Computed properties of YAl3Ga2N6 (Pmm2)

This crystal was built from YSc3In2N6 (Pmm2; itself made from ScN by substitution) by replacing In by Ga, then replacing Sc by Al.

We optimised the atoms and lattice with plane-wave PBE in VASP, keeping the symmetry. For comparison we relaxed it with the machine-learned potential PET-OMAD-S.

Computing times, on virtual CPUs of a shared server
Method | k-points | One run
PBE (VASP) | 8×5×3 | 2.4 min on 1 CPU
PET-OMAD-S | n/a | under 1 s on 1 CPU
One run is the wall time to compute the 12-atom cell from scratch, at fixed geometry with those k-points, plus any analysis of its bands, orbitals and charges, which differs between methods.

A machine-learned potential finds that this structure, once disturbed, distorts and gains at least 72 meV per atom.

The crystal is orthorhombic (Pmm2). Its primitive cell in extended XYZ format, in Å:
12
Lattice="3.0322 0 0 0 4.3277 0 0 0 9.2439" pbc="T T T"
N 0 2.164 0.217
N 1.516 0 1.656
N 0 2.164 3.141
N 1.516 0 4.541
N 0 2.164 5.878
N 1.516 0 8.017
Al 0 0 0.121
Al 0 0 3.009
Al 1.516 2.164 4.483
Y 1.516 2.164 7.668
Ga 1.516 2.164 1.563
Ga 0 0 5.926

Y has 6 N at 2.19 to 2.35 Å; Al has 6 N at 2.02 to 2.17 Å.

At 0 K, PET-OMAD-S finds it unstable, with imaginary vibration at the zone centre (down to 168i cm⁻¹).

Property | Method and value
Band gap (eV) | PBE gives 0.39
Formation energy (eV/atom) | PBE gives −0.736, PET-OMAD-S gives −0.910
Volume per atom (Å³) | PBE gives 10.11, PET-OMAD-S gives 9.79
Harmonic-mean electron mass (m_e) | PBE gives 0.389

In PBE the gap is indirect; the valence edge is mainly N p.